Relaxed structures: SnGe4O9

In SnGe4O9, every Ge atom was replaced by Si or Hf. Each began in the structure of SnGe4O9, and the atoms and the lattice relaxed within its symmetry.

SnGe4O9 (C2), relaxed in r2SCAN+rVV10 (our DFT code):
{"group": "C2", "cell": {"a": 7.348, "b": 11.43, "c": 4.639, "beta": 114.78}, "sites": [["Ge", "2a", 0, 0.6965, 0], ["Ge", "2b", 0, 0.5205, 0.5], ["Ge", "4c", 0.2204, 0.2989, 0.3189], ["O", "2a", 0, 0.2584, 0], ["O", "4c", 0.105, 0.8271, 0.844], ["O", "4c", 0.1323, 0.586, 0.8662], ["O", "4c", 0.1995, 0.4319, 0.4976], ["O", "4c", 0.2207, 0.6913, 0.3942], ["Sn", "2a", 0, 0.9911, 0]]}

SnHf4O9 (C2), relaxed in PBEsol (our DFT code):
{"group": "C2", "cell": {"a": 8.035, "b": 11.835, "c": 5.388, "beta": 120.53}, "sites": [["Hf", "2a", 0, 0.6865, 0], ["Hf", "2b", 0, 0.5391, 0.5], ["Hf", "4c", 0.2475, 0.8078, 0.6592], ["O", "2a", 0, 0.2883, 0], ["O", "4c", 0.0632, 0.8345, 0.8029], ["O", "4c", 0.1616, 0.5851, 0.9207], ["O", "4c", 0.1878, 0.6652, 0.446], ["O", "4c", 0.2014, 0.426, 0.5474], ["Sn", "2a", 0, 0.9856, 0]]}

SnHf4O9 (C2), relaxed in optB86b-vdW (VASP):
{"group": "C2", "cell": {"a": 8.058, "b": 11.815, "c": 5.394, "beta": 120.59}, "sites": [["Hf", "2a", 0, 0.6869, 0], ["Hf", "2b", 0, 0.5388, 0.5], ["Hf", "4c", 0.2473, 0.8082, 0.6592], ["O", "2a", 0, 0.2878, 0], ["O", "4c", 0.063, 0.8344, 0.8025], ["O", "4c", 0.1619, 0.5843, 0.9224], ["O", "4c", 0.1878, 0.6646, 0.4463], ["O", "4c", 0.2014, 0.4257, 0.5493], ["Sn", "2a", 0, 0.9889, 0]]}

SnHf4O9 (C2), relaxed in r2SCAN+rVV10 (our DFT code):
{"group": "C2", "cell": {"a": 8.138, "b": 11.717, "c": 5.383, "beta": 120.88}, "sites": [["Hf", "2a", 0, 0.6858, 0], ["Hf", "2b", 0, 0.537, 0.5], ["Hf", "4c", 0.2473, 0.8101, 0.663], ["O", "2a", 0, 0.2906, 0], ["O", "4c", 0.0648, 0.8367, 0.8061], ["O", "4c", 0.1581, 0.5814, 0.9251], ["O", "4c", 0.1842, 0.6658, 0.4502], ["O", "4c", 0.2032, 0.4246, 0.5545], ["Sn", "2a", 0, 0.9862, 0]]}

SnSi4O9 (C2), held on the lattice of SnGe4O9, relaxed in r2SCAN (our DFT code):
{"group": "C2", "cell": {"a": 7.384, "b": 11.508, "c": 4.645, "beta": 114.77}, "sites": [["O", "2a", 0, 0.2702, 0], ["O", "4c", 0.1015, 0.5876, 0.831], ["O", "4c", 0.1237, 0.8198, 0.8437], ["O", "4c", 0.1752, 0.427, 0.4715], ["O", "4c", 0.2111, 0.7124, 0.3824], ["Si", "2a", 0, 0.6902, 0], ["Si", "2b", 0, 0.514, 0.5], ["Si", "4c", 0.2103, 0.3007, 0.314], ["Sn", "2a", 0, 0.9675, 0]]}

SnSi4O9 (C2), held on the lattice of SnGe4O9, relaxed in PBEsol (our DFT code):
{"group": "C2", "cell": {"a": 7.366, "b": 11.42, "c": 4.684, "beta": 115.21}, "sites": [["O", "2a", 0, 0.2684, 0], ["O", "4c", 0.1057, 0.5872, 0.8355], ["O", "4c", 0.1221, 0.8197, 0.8448], ["O", "4c", 0.1779, 0.4278, 0.473], ["O", "4c", 0.2125, 0.7099, 0.3847], ["Si", "2a", 0, 0.6917, 0], ["Si", "2b", 0, 0.5151, 0.5], ["Si", "4c", 0.2121, 0.3002, 0.3143], ["Sn", "2a", 0, 0.9721, 0]]}

SnSi4O9 (C2), held on the lattice of SnGe4O9, relaxed in r2SCAN+rVV10 (our DFT code):
{"group": "C2", "cell": {"a": 7.348, "b": 11.431, "c": 4.639, "beta": 114.78}, "sites": [["O", "2a", 0, 0.2694, 0], ["O", "4c", 0.1034, 0.5875, 0.8329], ["O", "4c", 0.1224, 0.8197, 0.8445], ["O", "4c", 0.1766, 0.4273, 0.4719], ["O", "4c", 0.2124, 0.711, 0.3836], ["Si", "2a", 0, 0.6911, 0], ["Si", "2b", 0, 0.5144, 0.5], ["Si", "4c", 0.2109, 0.3002, 0.3139], ["Sn", "2a", 0, 0.9706, 0]]}
